Relaxed structures: WC

In WC, every W atom was replaced by Mo or Ta. Each began in the structure of WC, and the atoms and the lattice relaxed within its symmetry.

TaC (P-6m2), held on the lattice of WC, relaxed in PBEsol (VASP):
{"group": "P-6m2", "cell": {"a": 2.901, "c": 2.831}, "sites": [["C", "1f", "2/3", "1/3", 0.5], ["Ta", "1a", 0, 0, 0]]}

TaC (P-6m2), held on the lattice of WC, relaxed in PBE (ABINIT):
{"group": "P-6m2", "cell": {"a": 2.923, "c": 2.848}, "sites": [["C", "1f", "2/3", "1/3", 0.5], ["Ta", "1a", 0, 0, 0]]}

TaC (P-6m2), held on the lattice of WC, relaxed in r2SCAN (VASP):
{"group": "P-6m2", "cell": {"a": 2.908, "c": 2.835}, "sites": [["C", "1f", "2/3", "1/3", 0.5], ["Ta", "1a", 0, 0, 0]]}
